Zr2VRu3Si3 (Amm2)

The starting structure is that of ZrRuSi (P-62m), with 1/3 of the Zr replaced by V in one ordered arrangement.

How was it computed?
We optimised the atoms and lattice with plane-wave PBEsol in VASP, keeping the symmetry. For comparison we relaxed it with the machine-learned potential PET-OMat-S.

Computing times, on virtual CPUs of a shared server
Method | k-points | One run
PBEsol (VASP) | 9×6×6 | 2.4 min on 8 CPUs
PET-OMat-S | n/a | under 1 s on 1 CPU
One run is the wall time to compute the 9-atom cell from scratch, at fixed geometry with those k-points, plus any analysis of its bands, orbitals and charges, which differs between methods.

A machine-learned potential finds that this structure, once disturbed, distorts and gains at least 11 meV per atom. The density of states is a broadened average over interpolated bands, and can be 20% or more from the value at the Fermi level itself. The spins were started parallel, and another order may lie lower.

Where are the atoms?
data_Zr2VRu3Si3
_symmetry_space_group_name_H-M 'Amm2'
_symmetry_Int_Tables_number 38
_cell_length_a 3.637
_cell_length_b 11.091
_cell_length_c 6.616
_cell_angle_alpha 90
_cell_angle_beta 90
_cell_angle_gamma 90
loop_
_atom_site_label
_atom_site_fract_x
_atom_site_fract_y
_atom_site_fract_z
Si1 0.5 0 0.9766
Si2 0 0.3441 0.0096
V1 0.5 0 0.5803
Zr1 0.5 0.2047 0.2132
Ru1 0 0.375 0.3777
Ru2 0 0 0.2422

What is known of its stability?
At 0 K, PET-OMat-S finds it unstable, with imaginary vibration in a supercell of 72 atoms (down to 109i cm⁻¹).

What does the calculation predict?
Property | PBEsol | PET-OMat-S
Formation energy (eV/atom) | −0.815 | −0.774
Spin moment per atom (μB) | 0.09 | n/a
Volume per atom (Å³) | 14.83 | 15.27
Bulk modulus (GPa) | n/a | 187
Density of states at E_F (states/eV per atom) | 0.65 | n/a

It has no band gap in PBEsol, and the states at the Fermi level are mainly Ru d and V d.